Si2TeS3 (C2)

Si2TeS3 was derived from SiS2 (I-42d) by replacing 25% of the S by Te in an ordered pattern.

Method
GPAW relaxed the cell in PBE, with GPAW's PBE PAW data sets, plane waves to 450 eV, Gaussian smearing of 0.02 eV. That geometry also served for mBJ (VASP). A copy was also relaxed with the machine-learned potential SevenNet-l3i5.

Computing times, on virtual CPUs of a shared server
Method | k-points | One run
PBE (GPAW) | 6×6×6 | 80 s on 2 CPUs
mBJ (VASP) | 6×6×6 | not given
SevenNet-l3i5 | n/a | under 1 s on 1 CPU
One run is the wall time to compute the 6-atom cell from scratch, at fixed geometry with those k-points, plus any analysis of its bands, orbitals and charges, which differs between methods.

Spin-orbit coupling is left out of the properties listed below, though the crystal holds Te. The formation energy's elemental references include the S8 molecule. In PBE, the conduction edge lies off the points of symmetry and was only roughly located, which at times puts the electron mass 10% or more off. In PBE, the valence edge lies off the points of symmetry and was only roughly located, which at times puts the hole mass 10% or more off.

Structure
The crystal is monoclinic (C2). Its primitive cell in extended XYZ format, in Å:
6
Lattice="-3.2718 2.8758 4.6544 2.8586 -2.8758 4.3818 3.2718 2.8758 -4.6544" pbc="T T T"
Si -0.043 2.833 2.225
Si 2.798 2.833 4.416
Te 1.584 1.415 -1.198
S 1.15 4.278 1.12
S 1.605 -1.474 5.521
S 1.378 1.619 3.32

Si has 3 S at 2.17 to 2.18 and 1 Te at 2.52 Å.

Properties
Property | PBE | mBJ | SevenNet-l3i5
Band gap (eV) | 2.15 | 2.76 | n/a
Formation energy (eV/atom) | −0.458 | n/a | −0.468
Volume per atom (Å³) | 26.50 | n/a | 26.34
Bulk modulus (GPa) | 22 | n/a | 22
Harmonic-mean electron mass (m_e) | 0.534 | 0.634 | n/a
Harmonic-mean hole mass (m_e) | 1.80 | n/a | n/a
Shear modulus (GPa) | 16 | n/a | 15
Debye temperature from elasticity (K) | 255 | n/a | 247

In PBE the gap is nearly direct; the valence edge is mainly Te p and S p.

Stability
At 0 K, PBE finds no imaginary vibration at the zone centre. Its PBE energy of mixing from SiS2 and SiTe2 in the I-42d structure is +24 meV/atom.